Relaxed structures: Hf2ZrTiO8

In Hf2ZrTiO8, every Ti atom was replaced by Si or Ge. Each began in the structure of Hf2ZrTiO8, and the atoms and the lattice relaxed within its symmetry.

Hf2ZrTiO8 (Pmm2), unstable to distortion according to a learned potential, relaxed in PBEsol (VASP):
{"group": "Pmm2", "cell": {"a": 3.519, "b": 3.521, "c": 10.267}, "sites": [["Hf", "1a", 0, 0, 0.4991], ["Hf", "1d", 0.5, 0.5, 0.2465], ["O", "1b", 0, 0.5, 0.0898], ["O", "1b", 0, 0.5, 0.3461], ["O", "1b", 0, 0.5, 0.5986], ["O", "1b", 0, 0.5, 0.8531], ["O", "1c", 0.5, 0, 0.1489], ["O", "1c", 0.5, 0, 0.3994], ["O", "1c", 0.5, 0, 0.6518], ["O", "1c", 0.5, 0, 0.9124], ["Ti", "1a", 0, 0, 0.001], ["Zr", "1d", 0.5, 0.5, 0.7535]]}

Hf2ZrSiO8 (Pmm2), unstable to distortion according to a learned potential, relaxed in PBEsol (VASP):
{"group": "Pmm2", "cell": {"a": 3.451, "b": 3.469, "c": 10.467}, "sites": [["Hf", "1a", 0, 0, 0.4994], ["Hf", "1d", 0.5, 0.5, 0.2469], ["O", "1b", 0, 0.5, 0.0777], ["O", "1b", 0, 0.5, 0.3435], ["O", "1b", 0, 0.5, 0.5957], ["O", "1b", 0, 0.5, 0.8485], ["O", "1c", 0.5, 0, 0.1531], ["O", "1c", 0.5, 0, 0.4014], ["O", "1c", 0.5, 0, 0.6539], ["O", "1c", 0.5, 0, 0.925], ["Si", "1a", 0, 0, 0.0023], ["Zr", "1d", 0.5, 0.5, 0.7527]]}

Hf2ZrGeO8 (Pmm2), unstable to distortion according to a learned potential, relaxed in PBEsol (VASP):
{"group": "Pmm2", "cell": {"a": 3.499, "b": 3.51, "c": 10.474}, "sites": [["Ge", "1a", 0, 0, 0.0018], ["Hf", "1a", 0, 0, 0.4993], ["Hf", "1d", 0.5, 0.5, 0.2494], ["O", "1b", 0, 0.5, 0.0857], ["O", "1b", 0, 0.5, 0.3448], ["O", "1b", 0, 0.5, 0.5947], ["O", "1b", 0, 0.5, 0.8454], ["O", "1c", 0.5, 0, 0.1562], ["O", "1c", 0.5, 0, 0.4028], ["O", "1c", 0.5, 0, 0.6527], ["O", "1c", 0.5, 0, 0.9168], ["Zr", "1d", 0.5, 0.5, 0.7503]]}

Hf2ZrSiO8 (Pmm2), held on the lattice of Hf2ZrTiO8, relaxed in PBEsol (VASP):
{"group": "Pmm2", "cell": {"a": 3.519, "b": 3.521, "c": 10.267}, "sites": [["Hf", "1a", 0, 0, 0.4993], ["Hf", "1d", 0.5, 0.5, 0.2471], ["O", "1b", 0, 0.5, 0.0804], ["O", "1b", 0, 0.5, 0.3436], ["O", "1b", 0, 0.5, 0.5962], ["O", "1b", 0, 0.5, 0.8488], ["O", "1c", 0.5, 0, 0.1529], ["O", "1c", 0.5, 0, 0.4016], ["O", "1c", 0.5, 0, 0.6539], ["O", "1c", 0.5, 0, 0.9218], ["Si", "1a", 0, 0, 0.0015], ["Zr", "1d", 0.5, 0.5, 0.753]]}
